Relaxed structures: PbSiAs2

In PbSiAs2, every As atom was replaced by P or Sb. Each began in the structure of PbSiAs2, and the atoms and the lattice relaxed within its symmetry.

PbSiAs2 (P3m1), unstable to distortion according to a learned potential, relaxed in PBEsol (VASP):
{"group": "P3m1", "cell": {"a": 4.367, "c": 6.489}, "sites": [["As", "1a", 0, 0, 0.8266], ["As", "1c", "2/3", "1/3", 0.4628], ["Pb", "1c", "2/3", "1/3", 0.0121], ["Si", "1a", 0, 0, 0.4584]]}

PbSiSb2 (P3m1), unstable to distortion according to a learned potential, relaxed in PBEsol (VASP):
{"group": "P3m1", "cell": {"a": 4.738, "c": 6.599}, "sites": [["Pb", "1c", "2/3", "1/3", 0.0166], ["Sb", "1a", 0, 0, 0.8302], ["Sb", "1c", "2/3", "1/3", 0.4862], ["Si", "1a", 0, 0, 0.4271]]}

PbSiP2 (P3m1), held on the lattice of PbSiAs2, relaxed in PBEsol (VASP):
{"group": "P3m1", "cell": {"a": 4.367, "c": 6.488}, "sites": [["P", "1a", 0, 0, 0.8354], ["P", "1c", "2/3", "1/3", 0.4368], ["Pb", "1c", "2/3", "1/3", 0.9972], ["Si", "1a", 0, 0, 0.4906]]}
